GaAl2B5N8 (Pm)

The starting structure is that of BN (P6_3mc), with 1/8 of the B replaced by Ga and 1/4 of the B replaced by Al in one ordered arrangement.

Method
The geometry is from PBEsol (our DFT code, 420 eV cutoff) under symmetry constraints. Single-point runs followed with the hybrid PBE0 (VASP). Values from the machine-learned potential PET-OMAD-S follow a separate relaxation.

Computing times, on virtual CPUs of a shared Intel Xeon (Granite Rapids) server
Method | k-points | One run
PBEsol (our DFT code) | 5×9×3 | 59 s on 1 CPU
r2SCAN (our DFT code) | 5×9×3 | 47 s on 1 CPU
PBE0 (VASP) | 3×5×2 | not given
PET-OMAD-S | n/a | under 1 s on 1 CPU
One run is the wall time to compute the 16-atom cell from scratch, at fixed geometry with those k-points, plus any analysis of its bands, orbitals and charges, which differs between methods.

The PBE0 k-mesh misses a band edge, which was reached by a step of 0.10 eV along the PBEsol bands.

Properties
Property | PBEsol | PBE0 | PET-OMAD-S
Band gap (eV) | 3.92 | 6.13 | n/a
Formation energy (eV/atom) | −0.923 | n/a | −0.956
Volume per atom (Å³) | 7.67 | n/a | 7.68
Mean static permittivity | 9.4 | n/a | n/a
Bulk modulus (GPa) | 276 | n/a | 273

In PBEsol the gap is indirect; the valence edge is mainly N p; the conduction edge is mainly Al p, B p and N p.

Stability
At 0 K, PBEsol finds no imaginary vibration at the zone centre.

Structure
The crystal is monoclinic (Pm). Its primitive cell in POSCAR format:
GaAl2B5N8
1.0
4.5841 0 -0.007
0 2.7621 0
-0.0146 0 9.6884
B N Al Ga
5 8 2 1
Direct
0.0195 0 0.9175
0.0179 0.5 0.6626
0.9951 0 0.4114
0.4714 0.5 0.3322
0.0095 0.5 0.1735
0.3464 0 0.9203
0.9089 0.5 0.8332
0.3465 0.5 0.6618
0.9066 0 0.5798
0.3474 0 0.3992
0.8583 0.5 0.334
0.342 0.5 0.1913
0.9179 0 0.0864
0.5036 0.5 0.8313
0.5003 0 0.5716
0.5089 0 0.0939